Relaxed structures: Li3MgAl4

In Li3MgAl4, one Li atom in 12 (14-fold site) was replaced by Zn, Ag or Cd. All runs used one cell of 32 atoms, in which the atoms and the lattice relaxed.

Li3MgAl4 (P-4m2), relaxed in PBEsol (VASP):
{"group": "P-4m2", "cell": {"a": 4.541, "c": 6.47}, "sites": [["Al", "1a", 0, 0, 0], ["Al", "1c", 0.5, 0.5, 0.5], ["Al", "2g", 0, 0.5, 0.2565], ["Li", "1d", 0, 0, 0.5], ["Li", "2g", 0, 0.5, 0.7376], ["Mg", "1b", 0.5, 0.5, 0]]}

Zn substituting for Li (14-fold site) in Li3MgAl4 (P-4m2), 1 in 12, relaxed in PBEsol (VASP) (doubtful: the cells may differ in a second way, such as a distortion that only some of them made, so their differences needn't come from the stated change):
{"group": "I-4m2", "cell": {"a": 8.435, "c": 15.067}, "sites": [["Al", "2c", 0, 0.5, 0.25], ["Al", "2d", 0, 0.5, 0.75], ["Al", "4e", 0, 0, 0.2559], ["Al", "8g", 0.2471, 0.2471, 0], ["Al", "8i", 0, 0.2432, 0.8803], ["Al", "8i", 0, 0.2527, 0.3807], ["Li", "2b", 0, 0, 0.5], ["Li", "4f", 0, 0.5, 0.5011], ["Li", "8i", 0, 0.2446, 0.1207], ["Li", "8i", 0, 0.2549, 0.618], ["Mg", "8h", 0.2492, 0.2508, 0.75], ["Zn", "2a", 0, 0, 0]]}

Ag substituting for Li (14-fold site) in Li3MgAl4 (P-4m2), 1 in 12, relaxed in PBEsol (VASP) (doubtful: the cells may differ in a second way, such as a distortion that only some of them made, so their differences needn't come from the stated change):
{"group": "I-4m2", "cell": {"a": 8.458, "c": 15.005}, "sites": [["Ag", "2a", 0, 0, 0], ["Al", "2c", 0, 0.5, 0.25], ["Al", "2d", 0, 0.5, 0.75], ["Al", "4e", 0, 0, 0.2572], ["Al", "8g", 0.2458, 0.2458, 0], ["Al", "8i", 0, 0.2446, 0.8785], ["Al", "8i", 0, 0.2542, 0.3812], ["Li", "2b", 0, 0, 0.5], ["Li", "4f", 0, 0.5, 0.5014], ["Li", "8i", 0, 0.2459, 0.1219], ["Li", "8i", 0, 0.2553, 0.6174], ["Mg", "8h", 0.2495, 0.2505, 0.75]]}

Cd substituting for Li (14-fold site) in Li3MgAl4 (P-4m2), 1 in 12, relaxed in PBEsol (VASP) (doubtful: the cells may differ in a second way, such as a distortion that only some of them made, so their differences needn't come from the stated change):
{"group": "I-4m2", "cell": {"a": 8.467, "c": 15.181}, "sites": [["Al", "2c", 0, 0.5, 0.25], ["Al", "2d", 0, 0.5, 0.75], ["Al", "4e", 0, 0, 0.2537], ["Al", "8g", 0.2495, 0.2495, 0.5], ["Al", "8i", 0, 0.2514, 0.3798], ["Al", "8i", 0, 0.2522, 0.8781], ["Cd", "2a", 0, 0, 0], ["Li", "2b", 0, 0, 0.5], ["Li", "4f", 0, 0.5, 0], ["Li", "8i", 0, 0.2489, 0.122], ["Li", "8i", 0, 0.2533, 0.6192], ["Mg", "8h", 0.2498, 0.2502, 0.75]]}
